Monoclinic Sc3AlIn2N6 from first principles

This crystal was modelled from ScInN2 (C2/m; itself made from ScN by substitution) by replacing 33.3% of the In by Al in an ordered pattern.

Method
Structure relaxed by LDA in the program VASP. Also run on that structure: mBJ (VASP). Relaxed separately: the machine-learned potential MACE-MPA-0.

Computing times, on virtual CPUs of a shared server
Method | k-points | One run
LDA (VASP) | 8×4×8 | 3.6 min on 2 CPUs
mBJ (VASP) | 8×4×8 | 5.3 min on 4 CPUs
MACE-MPA-0 | n/a | under 1 s on 1 CPU
One run is the wall time to compute the 12-atom cell from scratch, at fixed geometry with those k-points, plus any analysis of its bands, orbitals and charges, which differs between methods.

Structure
The crystal is monoclinic (C2/m). Its primitive cell in extended XYZ format, in Å:
12
Lattice="-3.1606 0 0 0 -1.4592 6.0453 1.5803 6.884 0.0126" pbc="T T T"
N -1.58 5.723 4.596
N -1.58 2.027 0.473
N 0 3.398 5.585
N 0 3.964 2.606
N 0 -0.298 1.462
N -1.58 1.461 3.452
Sc -1.58 3.628 4.081
Sc 0 1.796 1.977
Sc -1.58 -0.73 3.023
Al -1.58 0 0
In 0 1.048 5.008
In -1.58 4.377 1.049

Sc has 6 N at 2.16 to 2.26 Å; Al has 6 N at 2.08 to 2.17 Å; In has 6 N at 2.24 to 2.42 Å.

Properties
Property | Method and value
Band gap (eV) | LDA gives 1.51, mBJ gives 2.57
Formation energy (eV/atom) | LDA gives −1.347, MACE-MPA-0 gives −1.041
Volume per atom (Å³) | LDA gives 10.97, MACE-MPA-0 gives 11.44
Bulk modulus (GPa) | MACE-MPA-0 gives 185
Harmonic-mean electron mass (m_e) | LDA gives 0.531

In LDA the gap is indirect; the valence edge is mainly N p; the conduction edge is mainly Sc d.

Stability
At 0 K, MACE-MPA-0 finds no imaginary vibration in a supercell of 24 atoms. Its LDA energy of mixing from ScInN2 and ScAlN2 in the C2/m structure is +42 meV/atom.